Relaxed structures: PbSnO2

Films of PbSnO2 with (11-20) faces were cut to different thicknesses. Each has the bulk's composition, and bare surfaces. Indices refer to the conventional cell of the ordered crystal (R3m). The in-plane lattice was held at the bulk's, and all atoms relaxed.

PbSnO2 (R3m), relaxed in PBE (Quantum ESPRESSO):
{"group": "R3m", "cell": {"a": 3.816, "c": 18.196}, "sites": [["O", "3a", 0, 0, 0.397], ["O", "3a", 0, 0, 0.8318], ["Pb", "3a", 0, 0, 0.0067], ["Sn", "3a", 0, 0, 0.5145]]}

The (11-20) surface of PbSnO2 (R3m), 3.8 Å film, relaxed in PBE (Quantum ESPRESSO):
8
Lattice="6.4529 -0.0172 0 -2.2399 6.2181 0 0 0 14.8988" pbc="T T F"
Pb -0.88 2.904 6.355
Sn 1.185 6.095 6.425
O 5.103 0.827 7.404
O 0.845 4.135 7.415
O 1.965 1.026 7.484
O 3.983 3.936 7.495
Sn 2.305 2.986 8.473
Pb -2 6.013 8.543

The (11-20) surface of PbSnO2 (R3m), 5.7 Å film, relaxed in PBE (Quantum ESPRESSO):
12
Lattice="6.4529 -0.0172 0 -2.2399 6.2181 0 0 0 16.7975" pbc="T T F"
Pb 5.214 3.144 6.366
Sn 1.068 6.193 6.417
O 5.273 0.91 6.66
O 0.981 4.034 6.777
Pb 0.099 0.148 8.399
O 2.917 0.283 8.399
Sn 1.862 2.993 8.399
O 3.954 3.641 8.399
O 0.981 4.034 10.021
O 5.273 0.91 10.137
Pb 5.214 3.144 10.431
Sn 1.068 6.193 10.38

The (11-20) surface of PbSnO2 (R3m), 7.6 Å film, relaxed in PBE (Quantum ESPRESSO):
16
Lattice="6.4529 -0.0172 0 -2.2399 6.2181 0 0 0 18.6963" pbc="T T F"
Sn 3.089 0.052 6.472
O 4.936 1.032 6.463
Pb -1.01 3.097 6.798
O 1.99 4.727 7.279
Pb 3.827 5.86 8.082
Sn 1.841 2.906 8.388
O 2.579 0.703 8.469
O 3.946 3.309 8.577
O 5.066 0.2 10.119
O 1.459 3.812 10.227
Sn 0.721 6.015 10.309
Pb 4.947 2.751 10.615
O 3.11 1.618 11.417
Pb -2.13 6.206 11.898
Sn 1.969 3.161 12.224
O 3.816 4.142 12.234
